Relaxed structures: Mn3Ni3AsP2

Biaxial strain was applied to Mn3Ni3AsP2 in the (0001) plane. Positive strain is tensile. The atoms and the rest of the lattice relaxed, so that the only stress is the imposed one.

Mn3Ni3AsP2 (P-6), -2.4% biaxial strain in the (0001) plane, spin-polarized, relaxed in PBEsol (Quantum ESPRESSO):
{"group": "P-6", "cell": {"a": 5.743, "c": 3.516}, "sites": [["As", "1b", 0, 0, 0.5], ["Mn", "3j", 0.0759, 0.724, 0], ["Ni", "3k", 0.4213, 0.0793, 0.5], ["P", "1d", "1/3", "2/3", 0.5], ["P", "1e", "2/3", "1/3", 0]]}

Mn3Ni3AsP2 (P-6), -1.2% biaxial strain in the (0001) plane, spin-polarized, relaxed in PBEsol (Quantum ESPRESSO):
{"group": "P-6", "cell": {"a": 5.813, "c": 3.472}, "sites": [["As", "1b", 0, 0, 0.5], ["Mn", "3j", 0.0753, 0.7218, 0], ["Ni", "3k", 0.4195, 0.0788, 0.5], ["P", "1d", "1/3", "2/3", 0.5], ["P", "1e", "2/3", "1/3", 0]]}

Mn3Ni3AsP2 (P-6), +1.2% biaxial strain in the (0001) plane, spin-polarized, relaxed in PBEsol (Quantum ESPRESSO):
{"group": "P-6", "cell": {"a": 5.954, "c": 3.38}, "sites": [["As", "1b", 0, 0, 0.5], ["Mn", "3j", 0.0748, 0.7182, 0], ["Ni", "3k", 0.4159, 0.078, 0.5], ["P", "1d", "1/3", "2/3", 0.5], ["P", "1e", "2/3", "1/3", 0]]}

Mn3Ni3AsP2 (P-6), +2.4% biaxial strain in the (0001) plane, spin-polarized, relaxed in PBEsol (Quantum ESPRESSO):
{"group": "P-6", "cell": {"a": 6.025, "c": 3.331}, "sites": [["As", "1b", 0, 0, 0.5], ["Mn", "3j", 0.075, 0.7165, 0], ["Ni", "3k", 0.414, 0.0778, 0.5], ["P", "1d", "1/3", "2/3", 0.5], ["P", "1e", "2/3", "1/3", 0]]}

Mn3Ni3AsP2 (P-6), +2.4% biaxial strain in the (0001) plane, other dimensions held, spin-polarized, relaxed in PBEsol (Quantum ESPRESSO):
{"group": "P-6", "cell": {"a": 6.025, "c": 3.427}, "sites": [["As", "1b", 0, 0, 0.5], ["Mn", "3j", 0.0748, 0.7158, 0], ["Ni", "3k", 0.4154, 0.0777, 0.5], ["P", "1d", "1/3", "2/3", 0.5], ["P", "1e", "2/3", "1/3", 0]]}
